Relaxed structures: SrCa3Ru2Ga2

Shear strain was applied to SrCa3Ru2Ga2 between [010] and [100]. The strain is the decrease of the right angle between them, in hundredths of a radian. Indices refer to the conventional cell of the ordered crystal (Cm). On the hexagonal axes of the simpler crystal in which Ca and Sr aren't told apart, [010] is of the type <11-20> and [100] is of the type <10-10>. Only the atoms relaxed in the strained cells.

SrCa3Ru2Ga2 (Cm), +1.12% shear strain between [010] and [100], relaxed in r2SCAN:
16
Lattice="-4.2748 -7.3501 0.012 -4.1927 7.3027 -0.012 4.2477 2.5301 -7.6783" pbc="T T T"
Ca -4.215 2.454 -7.654
Ca -2.097 -1.164 -7.617
Ca 2.092 -1.142 -7.616
Ga -2.14 -3.626 -5.731
Ru -0.023 -2.393 -5.731
Ga -4.234 0.022 -5.714
Ga 0 0.049 -5.672
Ru -2.121 1.255 -5.705
Ru 2.115 1.278 -5.704
Ga -2.093 3.7 -5.739
Ru 0.018 4.934 -5.748
Ca -2.114 -1.201 -3.81
Ca 0.022 2.509 -3.786
Ca -2.079 6.126 -3.821
Sr -4.214 2.497 -3.624
Sr -4.232 -0.085 -0.137

SrCa3Ru2Ga2 (Cm), +1.12% shear strain between [010] and [100], relaxed in PBEsol:
16
Lattice="-4.2647 -7.3348 -0.0001 -4.1828 7.2875 0.0001 4.2377 2.5127 -7.397" pbc="T T T"
Ca -2.085 -1.162 -7.366
Ca 2.08 -1.14 -7.364
Ga -2.135 -3.628 -5.537
Ru -0.023 -2.396 -5.53
Ga -4.224 0.013 -5.508
Ru -2.116 1.243 -5.496
Ru 2.11 1.267 -5.495
Ga -2.089 3.683 -5.533
Ru 0.018 4.915 -5.539
Ga -0.001 0.04 -5.448
Ca -2.113 -1.219 -3.651
Ca 0.022 2.503 -3.624
Ca -2.07 6.093 -3.649
Sr -4.204 2.484 -3.474
Sr -4.222 -0.088 -0.147
Ca -4.178 7.262 0.001

SrCa3Ru2Ga2 (Cm), +1.12% shear strain between [010] and [100], relaxed in HSE06:
16
Lattice="-4.2767 -7.3532 0.0131 -4.1946 7.3058 -0.0131 4.2496 2.5323 -7.713" pbc="T T T"
Ca -2.094 -1.164 -7.653
Ca 2.09 -1.142 -7.652
Ca -4.216 2.458 -7.693
Ga -2.141 -3.627 -5.756
Ru -0.024 -2.396 -5.752
Ga -2.094 3.703 -5.766
Ru 0.017 4.935 -5.776
Ga -4.237 0.023 -5.75
Ga -0.001 0.05 -5.692
Ru -2.124 1.258 -5.731
Ru 2.115 1.282 -5.731
Ca -2.119 -1.201 -3.824
Ca 0.023 2.514 -3.798
Ca -2.075 6.13 -3.836
Sr -4.215 2.495 -3.651
Sr -4.233 -0.086 -0.126

SrCa3Ru2Ga2 (Cm), +2.25% shear strain between [010] and [100], relaxed in r2SCAN:
16
Lattice="-4.3162 -7.374 0.0121 -4.1513 7.2788 -0.0119 4.2618 2.554 -7.6784" pbc="T T T"
Ca -4.197 2.43 -7.655
Ca -2.099 -1.174 -7.619
Ca -2.062 6.148 -7.628
Ga -2.16 -3.638 -5.733
Ru -0.047 -2.394 -5.732
Ga -4.234 -0.002 -5.714
Ga -0.001 0.049 -5.672
Ru -2.125 1.242 -5.705
Ru 2.111 1.29 -5.704
Ga -2.072 3.688 -5.737
Ru 0.035 4.933 -5.748
Ca -2.114 -1.213 -3.81
Ca 0.044 2.51 -3.784
Ca -2.038 6.115 -3.819
Sr -4.194 2.474 -3.623
Sr -4.23 -0.109 -0.138

SrCa3Ru2Ga2 (Cm), +2.25% shear strain between [010] and [100], relaxed in PBEsol:
16
Lattice="-4.306 -7.3587 -0.0001 -4.1415 7.2637 0.0001 4.2517 2.5366 -7.397" pbc="T T T"
Ca -2.088 -1.172 -7.367
Ca 2.077 -1.13 -7.363
Ga -2.155 -3.64 -5.54
Ru -0.046 -2.397 -5.53
Ga -4.225 -0.011 -5.509
Ru -2.12 1.231 -5.496
Ru 2.107 1.278 -5.495
Ga -2.067 3.671 -5.53
Ru 0.036 4.915 -5.539
Ga -0.001 0.04 -5.447
Ca -2.114 -1.231 -3.652
Ca 0.045 2.504 -3.624
Ca -2.029 6.083 -3.648
Sr -4.184 2.46 -3.474
Sr -4.221 -0.111 -0.147
Ca -4.132 7.239 0

SrCa3Ru2Ga2 (Cm), +2.25% shear strain between [010] and [100], relaxed in HSE06:
16
Lattice="-4.3181 -7.3771 0.0132 -4.1532 7.2818 -0.013 4.2637 2.5562 -7.7131" pbc="T T T"
Ca -2.096 -1.174 -7.655
Ca -4.196 2.434 -7.695
Ca -2.065 6.15 -7.665
Ga -2.162 -3.639 -5.759
Ru -0.049 -2.397 -5.752
Ga -2.073 3.691 -5.764
Ru 0.034 4.934 -5.776
Ga -4.238 -0.002 -5.749
Ga -0.002 0.05 -5.691
Ru -2.128 1.246 -5.73
Ru 2.11 1.293 -5.731
Ca -2.119 -1.213 -3.824
Ca 0.046 2.515 -3.797
Ca -2.034 6.119 -3.834
Sr -4.194 2.472 -3.649
Sr -4.23 -0.11 -0.127

SrCa3Ru2Ga2 (Cm), +3.38% shear strain between [010] and [100], relaxed in r2SCAN:
16
Lattice="-4.3576 -7.3979 0.0121 -4.1099 7.2549 -0.0119 4.2759 2.578 -7.6784" pbc="T T T"
Ca -4.178 2.407 -7.657
Ca -2.102 -1.184 -7.622
Ca -2.024 6.135 -7.628
Ga -2.18 -3.651 -5.735
Ru -0.07 -2.395 -5.732
Ga -4.235 -0.026 -5.714
Ga -0.001 0.048 -5.671
Ru -2.128 1.23 -5.705
Ru 2.108 1.301 -5.704
Ga -2.051 3.676 -5.735
Ru 0.053 4.932 -5.747
Ca -2.115 -1.225 -3.809
Ca 0.067 2.511 -3.782
Ca -1.997 6.104 -3.816
Sr -4.173 2.451 -3.622
Sr -4.228 -0.133 -0.139

SrCa3Ru2Ga2 (Cm), +3.38% shear strain between [010] and [100], relaxed in PBEsol:
16
Lattice="-4.3473 -7.3826 -0.0001 -4.1002 7.2398 0 4.2658 2.5604 -7.397" pbc="T T T"
Ca -2.09 -1.182 -7.369
Ca 2.073 -1.119 -7.363
Ga -2.175 -3.652 -5.542
Ru -0.069 -2.397 -5.531
Ga -4.225 -0.035 -5.509
Ru -2.123 1.218 -5.497
Ru 2.103 1.289 -5.494
Ga -2.046 3.658 -5.527
Ru 0.054 4.914 -5.539
Ga -0.001 0.039 -5.447
Ca -2.115 -1.243 -3.652
Ca 0.068 2.504 -3.623
Ca -1.988 6.072 -3.647
Sr -4.164 2.436 -3.473
Sr -4.219 -0.135 -0.148
Ca -4.086 7.216 -0.001

SrCa3Ru2Ga2 (Cm), +3.38% shear strain between [010] and [100], relaxed in HSE03:
16
Lattice="-4.365 -7.4103 0.0133 -4.1169 7.267 -0.0131 4.2832 2.5835 -7.6914" pbc="T T T"
Ca -4.182 2.414 -7.677
Ca -2.1 -1.185 -7.64
Ca -2.029 6.146 -7.648
Ru 0.051 4.94 -5.759
Ga -2.185 -3.656 -5.744
Ru -0.073 -2.399 -5.737
Ga -4.244 -0.025 -5.732
Ga -0.003 0.05 -5.674
Ru -2.136 1.234 -5.715
Ru 2.108 1.305 -5.716
Ga -2.055 3.683 -5.746
Ca -2.122 -1.228 -3.808
Ca 0.069 2.52 -3.782
Ca -1.995 6.115 -3.817
Sr -4.178 2.452 -3.635
Sr -4.232 -0.134 -0.131

SrCa3Ru2Ga2 (Cm), +3.38% shear strain between [010] and [100], relaxed in HSE06:
16
Lattice="-4.3596 -7.401 0.0132 -4.1118 7.2579 -0.013 4.2778 2.5801 -7.7131" pbc="T T T"
Ca -2.098 -1.184 -7.659
Ca -4.176 2.41 -7.698
Ca -2.026 6.138 -7.667
Ga -2.182 -3.651 -5.761
Ru -0.073 -2.397 -5.752
Ga -2.052 3.678 -5.761
Ru 0.05 4.933 -5.776
Ga -4.239 -0.026 -5.749
Ga -0.003 0.05 -5.691
Ru -2.133 1.233 -5.73
Ru 2.106 1.304 -5.732
Ca -2.119 -1.226 -3.822
Ca 0.069 2.516 -3.794
Ca -1.992 6.108 -3.831
Sr -4.173 2.449 -3.648
Sr -4.227 -0.133 -0.129
